Relaxed structures: HfSTe

In a sheet of HfSTe, a fraction x of the Te atoms was replaced by Se. Every composition used one cell of 12 atoms with 4 of these sites, and the atoms and the in-plane lattice relaxed.

A sheet of HfSTe, relaxed in PBEsol (GPAW):
12
Lattice="-3.7435 6.4651 0 -3.7435 -6.4651 0 0 0 16.6752" pbc="T T F"
Te -4.679 -3.746 6.499
Te -4.679 2.719 6.499
S -6.551 -0.577 6.956
S -2.808 -0.577 6.956
Hf -4.679 -1.53 8.328
Hf -0.936 -1.53 8.328
Hf -6.551 1.53 8.347
Hf -2.808 1.53 8.347
S -4.679 0.577 9.719
S -0.936 0.577 9.719
Te -2.808 -2.719 10.176
Te -2.808 3.746 10.176

A sheet of Hf4S4Te3Se, relaxed in r2SCAN (VASP):
12
Lattice="-3.7957 6.5348 0 -3.7957 -6.5348 0 0 0 16.652" pbc="T T F"
Te -4.745 -3.801 6.462
Se -4.745 2.757 6.787
S -6.646 -0.581 6.947
S -2.843 -0.581 6.947
Hf -0.949 -1.578 8.289
Hf -4.745 -1.548 8.294
Hf -6.624 1.562 8.3
Hf -2.865 1.562 8.3
S -0.949 0.589 9.641
S -4.745 0.565 9.662
Te -2.855 -2.74 10.141
Te -2.839 3.795 10.141

A sheet of Hf4S4Te3Se, relaxed in PBEsol (GPAW):
12
Lattice="-3.7161 6.4284 0 -3.7161 -6.4284 0 0 0 16.652" pbc="T T F"
Te -4.645 -3.738 6.448
Se -4.645 2.715 6.756
S -6.509 -0.568 6.907
S -2.781 -0.568 6.907
Hf -0.929 -1.556 8.283
Hf -4.645 -1.522 8.289
Hf -6.488 1.536 8.305
Hf -2.802 1.536 8.305
S -4.645 0.556 9.697
S -0.929 0.577 9.681
Te -2.794 -2.698 10.168
Te -2.78 3.73 10.168

A sheet of Hf2S2TeSe, relaxed in r2SCAN (VASP):
12
Lattice="-3.7619 6.4926 0 -3.7614 -6.4923 0 0 0 16.6253" pbc="T T F"
Te -4.707 -3.778 6.451
Se -4.689 2.731 6.772
S -2.818 -0.558 6.937
S -6.587 -0.578 6.956
Hf -4.683 -1.556 8.311
Hf -0.957 -1.58 8.303
Hf -6.566 1.58 8.322
Hf -2.84 1.557 8.314
S -4.705 0.558 9.688
S -0.936 0.578 9.67
Se -2.834 -2.731 9.854
Te -2.816 3.778 10.174

A sheet of Hf2S2TeSe, relaxed in PBEsol (GPAW):
12
Lattice="-3.7006 6.3935 0 -3.7034 -6.3951 0 0 0 16.6253" pbc="T T F"
Te -4.633 -3.724 6.434
Se -4.613 2.695 6.742
S -6.486 -0.574 6.926
S -2.771 -0.55 6.913
Hf -0.94 -1.562 8.305
Hf -4.611 -1.535 8.308
Hf -2.793 1.534 8.317
Hf -6.464 1.56 8.32
S -4.633 0.549 9.713
S -0.918 0.573 9.699
Se -2.791 -2.697 9.883
Te -2.771 3.723 10.191

A sheet of Hf4S4TeSe3, relaxed in r2SCAN (VASP):
12
Lattice="-3.7319 6.4486 0 -3.7319 -6.4486 0 0 0 16.5985" pbc="T T F"
Te -4.665 -3.757 6.443
Se -4.665 2.706 6.76
S -6.536 -0.555 6.945
S -2.794 -0.555 6.945
Hf -4.665 -1.56 8.327
Hf -0.933 -1.58 8.319
Hf -6.514 1.571 8.335
Hf -2.816 1.571 8.335
S -4.665 0.55 9.714
S -0.933 0.568 9.699
Se -2.81 -2.704 9.885
Se -2.788 3.745 9.885

A sheet of Hf4S4TeSe3, relaxed in PBEsol (GPAW):
12
Lattice="-3.6796 6.3589 0 -3.6796 -6.3589 0 0 0 16.5985" pbc="T T F"
Te -4.599 -3.706 6.429
Se -4.599 2.674 6.734
S -6.446 -0.549 6.919
S -2.752 -0.549 6.919
Hf -0.92 -1.565 8.319
Hf -4.599 -1.54 8.324
Hf -6.425 1.552 8.336
Hf -2.774 1.552 8.336
S -4.599 0.542 9.733
S -0.92 0.563 9.723
Se -2.772 -2.667 9.91
Se -2.748 3.692 9.91

A sheet of HfSSe, relaxed in r2SCAN (VASP):
12
Lattice="-3.7038 6.4065 0 -3.7038 -6.4065 0 0 0 16.5717" pbc="T T F"
Se -4.63 -3.727 6.704
Se -4.63 2.679 6.704
S -6.482 -0.547 6.89
S -2.778 -0.547 6.89
Hf -4.63 -1.573 8.28
Hf -0.926 -1.573 8.28
Hf -6.482 1.573 8.292
Hf -2.778 1.573 8.292
S -4.63 0.547 9.681
S -0.926 0.547 9.681
Se -2.778 -2.679 9.867
Se -2.778 3.727 9.867

A sheet of HfSSe, relaxed in PBEsol (GPAW):
12
Lattice="-3.6567 6.3243 0 -3.6567 -6.3243 0 0 0 16.5717" pbc="T T F"
Se -4.571 -3.679 6.681
Se -4.571 2.645 6.681
S -6.399 -0.54 6.869
S -2.743 -0.54 6.869
Hf -4.571 -1.555 8.278
Hf -0.914 -1.555 8.278
Hf -6.399 1.555 8.293
Hf -2.743 1.555 8.293
S -4.571 0.54 9.703
S -0.914 0.54 9.703
Se -2.743 -2.645 9.891
Se -2.743 3.679 9.891
